Relaxed structures: InGa5N6

In InGa5N6, a fraction x of the Ga atoms was replaced by Al. Every composition used one cell of 12 atoms with 5 of these sites, and the atoms and the lattice relaxed.

InGa5N6 (P31m), relaxed in r2SCAN (our DFT code):
{"group": "P31m", "cell": {"a": 5.619, "c": 5.264}, "sites": [["Ga", "2b", "1/3", "2/3", 0.4982], ["Ga", "3c", 0, 0.3408, 0.9998], ["In", "1a", 0, 0, 0.4962], ["N", "1a", 0, 0, 0.908], ["N", "2b", "1/3", "2/3", 0.8714], ["N", "3c", 0, 0.3601, 0.369]]}

InGa5N6 (P31m), relaxed in LDA (VASP):
{"group": "P31m", "cell": {"a": 5.564, "c": 5.222}, "sites": [["Ga", "2b", "1/3", "2/3", 0.4986], ["Ga", "3c", 0, 0.3407, 0.9998], ["In", "1a", 0, 0, 0.4969], ["N", "1a", 0, 0, 0.9076], ["N", "2b", "1/3", "2/3", 0.8712], ["N", "3c", 0, 0.3598, 0.3688]]}

InGa5N6 (P31m), relaxed in r2SCAN+D3(BJ) (our DFT code):
{"group": "P31m", "cell": {"a": 5.602, "c": 5.249}, "sites": [["Ga", "2b", "1/3", "2/3", 0.4983], ["Ga", "3c", 0, 0.3408, 0.9998], ["In", "1a", 0, 0, 0.4962], ["N", "1a", 0, 0, 0.9082], ["N", "2b", "1/3", "2/3", 0.8714], ["N", "3c", 0, 0.3602, 0.369]]}

InAl2Ga3N6 (P1), relaxed in r2SCAN (our DFT code):
12
Lattice="5.5688 -0.0028 -0.0016 -2.7868 4.8251 0.0025 -0.0015 0.0019 5.2013" pbc="T T T"
Al -0.944 1.652 0.001
N -0.986 1.781 1.883
N 1.737 3.084 1.944
N -0.759 4.789 1.945
In -0.007 0.013 2.574
Ga 2.795 1.61 2.589
Al -0.009 3.208 2.588
N -0.027 3.176 4.495
N 2.828 1.607 4.554
N 5.544 0.038 4.746
Ga 1.823 3.178 5.199
Ga -0.884 4.814 5.2

InAl2Ga3N6 (P1), relaxed in PBEsol (our DFT code):
12
Lattice="5.5678 -0.0029 -0.0017 -2.7864 4.8241 0.0026 -0.0016 0.0019 5.2063" pbc="T T T"
N -0.986 1.776 1.886
N 1.741 3.087 1.944
N -0.763 4.791 1.945
In -0.007 0.013 2.58
Ga 2.793 1.609 2.593
Al -0.009 3.208 2.592
N -0.025 3.178 4.502
N 2.824 1.607 4.557
N 5.545 0.035 4.746
Al -0.945 1.651 5.206
Ga 1.824 3.177 5.203
Ga -0.886 4.813 5.205

InAl2Ga3N6 (P1), relaxed in LDA (VASP):
12
Lattice="5.5228 -0.0028 -0.0018 -2.7638 4.7851 0.0027 -0.0017 0.0019 5.1676" pbc="T T T"
N -0.98 1.76 1.874
N 1.729 3.062 1.927
N -0.758 4.755 1.929
In -0.006 0.013 2.562
Ga 2.77 1.597 2.575
Al -0.008 3.183 2.573
N 2.798 1.594 4.522
N -0.023 3.155 4.47
N 5.501 0.032 4.71
Al -0.937 1.638 5.167
Ga 1.809 3.152 5.165
Ga -0.879 4.775 5.167

InAl2Ga3N6 (P1), relaxed in r2SCAN+D3(BJ) (our DFT code):
12
Lattice="5.5523 -0.0029 -0.0016 -2.7786 4.8109 0.0026 -0.0015 0.0019 5.1853" pbc="T T T"
N -0.983 1.776 1.877
N 1.732 3.075 1.938
N -0.756 4.775 1.939
In -0.007 0.013 2.566
Ga 2.787 1.605 2.582
Al -0.009 3.198 2.58
N 2.819 1.603 4.541
N -0.027 3.167 4.481
N 5.528 0.038 4.732
Al -0.942 1.649 5.186
Ga 1.817 3.168 5.182
Ga -0.882 4.8 5.184

InAl3Ga2N6 (Cm), relaxed in r2SCAN (our DFT code):
{"group": "Cm", "cell": {"a": 5.55, "b": 9.6, "c": 5.163, "beta": 90.05}, "sites": [["Al", "2a", 0.1573, 0.5, 0], ["Al", "4b", 0.0006, 0.3345, 0.4964], ["Ga", "4b", 0.1721, 0.1715, 0.9992], ["In", "2a", 0.4975, 0.5, 0.4935], ["N", "2a", 0.1304, 0.5, 0.3649], ["N", "2a", 0.4919, 0.5, 0.9154], ["N", "4b", 0.0043, 0.3375, 0.8656], ["N", "4b", 0.1843, 0.1844, 0.3769]]}

InAl3Ga2N6 (Cm), relaxed in LDA (VASP):
{"group": "Cm", "cell": {"a": 5.508, "b": 9.527, "c": 5.134, "beta": 90.05}, "sites": [["Al", "2a", 0.3422, 0, 0.0003], ["Al", "4b", 0.4995, 0.1657, 0.5033], ["Ga", "4b", 0.328, 0.3287, 0.0007], ["In", "2a", 0.0024, 0, 0.5051], ["N", "2a", 0.0069, 0, 0.0856], ["N", "2a", 0.3681, 0, 0.6349], ["N", "4b", 0.3166, 0.3164, 0.6242], ["N", "4b", 0.4961, 0.1631, 0.1339]]}

InAl3Ga2N6 (Cm), relaxed in r2SCAN+D3(BJ) (our DFT code):
{"group": "Cm", "cell": {"a": 5.533, "b": 9.571, "c": 5.147, "beta": 90.05}, "sites": [["Al", "2a", 0.1573, 0.5, 0.9999], ["Al", "4b", 0.0006, 0.3345, 0.4965], ["Ga", "4b", 0.1722, 0.1715, 0.9991], ["In", "2a", 0.4975, 0.5, 0.4935], ["N", "2a", 0.1303, 0.5, 0.3648], ["N", "2a", 0.4919, 0.5, 0.9156], ["N", "4b", 0.0043, 0.3375, 0.8656], ["N", "4b", 0.1843, 0.1844, 0.3769]]}

InAl4GaN6 (Cm), relaxed in r2SCAN (our DFT code):
{"group": "Cm", "cell": {"a": 5.52, "b": 9.571, "c": 5.133, "beta": 90.05}, "sites": [["Al", "4b", 0.171, 0.1715, 0.0008], ["Al", "4b", 0.4993, 0.1679, 0.5034], ["Ga", "2a", 0.1566, 0.5, 0.0011], ["In", "2a", 0.0025, 0, 0.5068], ["N", "2a", 0.0084, 0, 0.082], ["N", "2a", 0.1314, 0.5, 0.6212], ["N", "4b", 0.1847, 0.1847, 0.6336], ["N", "4b", 0.4956, 0.171, 0.1317]]}

InAl4GaN6 (Cm), relaxed in LDA (VASP):
{"group": "Cm", "cell": {"a": 5.482, "b": 9.505, "c": 5.106, "beta": 90.06}, "sites": [["Al", "4b", 0.1707, 0.1713, 0.0011], ["Al", "4b", 0.4994, 0.1677, 0.503], ["Ga", "2a", 0.1569, 0.5, 0.001], ["In", "2a", 0.0024, 0, 0.5055], ["N", "2a", 0.0071, 0, 0.0832], ["N", "2a", 0.1331, 0.5, 0.6224], ["N", "4b", 0.1841, 0.1839, 0.6334], ["N", "4b", 0.4961, 0.1704, 0.1314]]}

InAl4GaN6 (Cm), relaxed in r2SCAN+D3(BJ) (our DFT code):
{"group": "Cm", "cell": {"a": 5.503, "b": 9.542, "c": 5.117, "beta": 90.05}, "sites": [["Al", "4b", 0.171, 0.1715, 0.0009], ["Al", "4b", 0.4993, 0.1679, 0.5033], ["Ga", "2a", 0.1565, 0.5, 0.0012], ["In", "2a", 0.0025, 0, 0.5068], ["N", "2a", 0.0084, 0, 0.0818], ["N", "2a", 0.1313, 0.5, 0.6211], ["N", "4b", 0.1848, 0.1847, 0.6336], ["N", "4b", 0.4956, 0.171, 0.1317]]}

InAl5N6 (P31m), relaxed in r2SCAN+D3(BJ) (our DFT code):
{"group": "P31m", "cell": {"a": 5.484, "c": 5.086}, "sites": [["Al", "2b", "1/3", "2/3", 0.4969], ["Al", "3c", 0, 0.3427, 0.9986], ["In", "1a", 0, 0, 0.4927], ["N", "1a", 0, 0, 0.9208], ["N", "2b", "1/3", "2/3", 0.8712], ["N", "3c", 0, 0.3693, 0.3683]]}
